Relaxed structures: ScGa3

In ScGa3, every Sc atom was replaced by Mg, Ti or Y. Each began in the structure of ScGa3, and the atoms and the lattice relaxed within its symmetry.

TiGa3 (Pm-3m), held on the lattice of ScGa3, relaxed in r2SCAN (our DFT code):
{"group": "Pm-3m", "cell": {"a": 4.075}, "sites": [["Ga", "3c", 0, 0.5, 0.5], ["Ti", "1a", 0, 0, 0]]}

TiGa3 (Pm-3m), held on the lattice of ScGa3, relaxed in PBEsol (our DFT code):
{"group": "Pm-3m", "cell": {"a": 4.049}, "sites": [["Ga", "3c", 0, 0.5, 0.5], ["Ti", "1a", 0, 0, 0]]}

TiGa3 (Pm-3m), held on the lattice of ScGa3, relaxed in SCAN (VASP):
{"group": "Pm-3m", "cell": {"a": 4.07}, "sites": [["Ga", "3c", 0, 0.5, 0.5], ["Ti", "1a", 0, 0, 0]]}
